ZnC2Se2 (Pc)

ZnC2Se2 was derived from CdC2Se2 (Pc; itself made from CdP4 by substitution) by replacing Cd by Zn.

How was it computed?
The geometry is from PBEsol (Quantum ESPRESSO, 45 Ry cutoff) under symmetry constraints. Values from the machine-learned potential PET-OMAD-S follow a separate relaxation.

Computing times, on virtual CPUs of a shared server
Method | k-points | One run
PBEsol (Quantum ESPRESSO) | 6×7×5 | 2.1 min on 8 CPUs
PET-OMAD-S | n/a | under 1 s on 1 CPU
One run is the wall time to compute the 10-atom cell from scratch, at fixed geometry with those k-points, plus any analysis of its bands, orbitals and charges, which differs between methods.

The formation energy's elemental references include diamond-cubic C.

Where are the atoms?
The crystal is monoclinic (Pc). Its primitive cell in POSCAR format:
ZnC2Se2
1.0
5.2431 0 -0.3245
0 4.4055 0
-1.6434 0 6.642
C Se Zn
4 4 2
Direct
0.6436 0.1718 0.8897
0.7517 0.4139 0.7871
0.7517 0.5861 0.2871
0.6436 0.8282 0.3897
0.4675 0.5923 0.5739
0.2749 0.9845 0.7411
0.2749 0.0155 0.2411
0.4675 0.4077 0.0739
0.8623 0.227 0.5082
0.8623 0.773 0.0082

Zn has 3 C at 2.12 to 2.31 and 1 Se at 2.51 Å.

What does the calculation predict?
Formation energy (eV/atom): PBEsol gives 0.816, PET-OMAD-S gives 0.806
Volume per atom (Å³): PBEsol gives 15.11, PET-OMAD-S gives 15.10
Bulk modulus (GPa): PET-OMAD-S gives 68

It has no band gap in PBEsol.

What is known of its stability?
At 0 K, PET-OMAD-S finds no imaginary vibration in a supercell of 80 atoms. In PBEsol it is unstable against its elements.